Relaxed structures: Cs2FeCdC6N6

One point defect at a time was put into Cs2FeCdC6N6: N vacancy; C-on-N antisite; Cs vacancy. The perfect cell has 32 atoms. Its lattice was held, and the atoms relaxed.

Cs2FeCdC6N6 (Fm-3m), relaxed in PBE (VASP):
{"group": "Fm-3m", "cell": {"a": 10.813}, "sites": [["C", "24e", 0, 0, 0.1739], ["Cd", "4b", 0, 0, 0.5], ["Cs", "8c", 0.25, 0.25, 0.25], ["Fe", "4a", 0, 0, 0], ["N", "24e", 0, 0, 0.2831]]}

A neutral N vacancy in Cs2FeCdC6N6 (Fm-3m), 32-atom cell, spin-polarized, relaxed in PBE (VASP):
{"group": "P4mm", "cell": {"a": 7.646, "c": 10.813}, "sites": [["C", "1a", 0, 0, 0.1442], ["C", "1a", 0, 0, 0.7933], ["C", "1b", 0.5, 0.5, 0.3283], ["C", "1b", 0.5, 0.5, 0.6768], ["C", "4d", 0.1747, 0.1747, 0.9729], ["C", "4d", 0.3239, 0.3239, 0.5106], ["Cd", "1a", 0, 0, 0.5826], ["Cd", "1b", 0.5, 0.5, 0.0019], ["Cs", "2c", 0, 0.5, 0.271], ["Cs", "2c", 0, 0.5, 0.7585], ["Fe", "1a", 0, 0, 0.9575], ["Fe", "1b", 0.5, 0.5, 0.5035], ["N", "1a", 0, 0, 0.2532], ["N", "1b", 0.5, 0.5, 0.219], ["N", "1b", 0.5, 0.5, 0.7857], ["N", "4d", 0.215, 0.215, 0.5213], ["N", "4d", 0.2824, 0.2824, 0.9896]]}

A neutral C-on-N antisite in Cs2FeCdC6N6 (Fm-3m), 32-atom cell, spin-polarized, relaxed in PBE (VASP):
32
Lattice="0 -5.4065 -5.4065 0 -5.4065 5.4065 -10.813 0 0" pbc="T T T"
C -0.04 -5.407 -3.515
N -5.25 -5.407 -3.048
Cs -8.072 -2.703 -2.703
Cs -2.892 -2.703 -2.703
N -0.021 -5.407 -2.338
C -5.348 -5.407 -1.873
C -0.04 -8.921 0
N -5.25 -8.455 0
N -0.021 -7.745 0
C -5.348 -7.279 0
Cd -10.81 -5.407 0
N -8.46 -5.407 0
C -7.279 -5.407 0
Fe -5.393 -5.407 0
C -3.514 -5.407 0
N -2.335 -5.407 0
C -5.348 -3.534 0
N -0.021 -3.068 0
N -5.25 -2.358 0
C -0.04 -1.892 0
C -8.994 0 0
C -7.737 0 0
Cd -5.544 0 0
N -3.133 0 0
C -1.958 0 0
Fe -0.038 0 0
C -5.348 -5.407 1.873
N -0.021 -5.407 2.338
Cs -8.072 -2.703 2.703
Cs -2.892 -2.703 2.703
N -5.25 -5.407 3.048
C -0.04 -5.407 3.515

A neutral Cs vacancy in Cs2FeCdC6N6 (Fm-3m), 32-atom cell, spin-polarized, relaxed in PBE (VASP):
{"group": "P-4m2", "cell": {"a": 7.646, "c": 10.813}, "sites": [["C", "2g", 0, 0.5, 0.0749], ["C", "2g", 0, 0.5, 0.4246], ["C", "8l", 0.1763, 0.3264, 0.2525], ["Cd", "2g", 0, 0.5, 0.7543], ["Cs", "1b", 0.5, 0.5, 0], ["Cs", "1c", 0.5, 0.5, 0.5], ["Cs", "1d", 0, 0, 0.5], ["Fe", "2g", 0, 0.5, 0.2501], ["N", "2g", 0, 0.5, 0.5335], ["N", "2g", 0, 0.5, 0.9662], ["N", "8l", 0.2212, 0.2883, 0.7415]]}
